Monoclinic TaWMoS6 from first principles

The starting structure is that of WS2 (R3m), with 1/3 of the W replaced by Ta and 1/3 of the W replaced by Mo in one ordered arrangement.

Structure relaxed by PBE+D3(BJ) in the program VASP.

Computing times, on virtual CPUs of a shared server
Method | k-points | One run
PBE+D3(BJ) (VASP) | 10×10×10 | 2.6 min on 8 CPUs
One run is the wall time to compute the 9-atom cell from scratch, at fixed geometry with those k-points, plus any analysis of its bands, orbitals and charges, which differs between methods.

The density of states is a broadened average over interpolated bands, and can be 20% or more from the value at the Fermi level itself. The formation energy's elemental references include the S8 molecule.

Monoclinic, Cm (No. 8), with a = 11.951 Å, b = 3.210 Å, c = 9.482 Å, β = 119.5°
S 2a (0.2290, 0, 0.194), 2a (0.9957, 0, 0.252), 2a (0.8949, 0, 0.521), 2a (0.6580, 0, 0.581), 2a (0.5637, 0, 0.863), 2a (0.3311, 0, 0.922)
Mo 2a (0.0029, 0, 0.003)
Ta 2a (0.3331, 0, 0.665)
W 2a (0.6664, 0, 0.331)

Property | PBE+D3(BJ)
Formation energy (eV/atom) | −1.039
Volume per atom (Å³) | 17.58
Density of states at E_F (states/eV per atom) | 0.32

It has no band gap in PBE+D3(BJ), and the states at the Fermi level are mainly Ta d, Mo d and S p.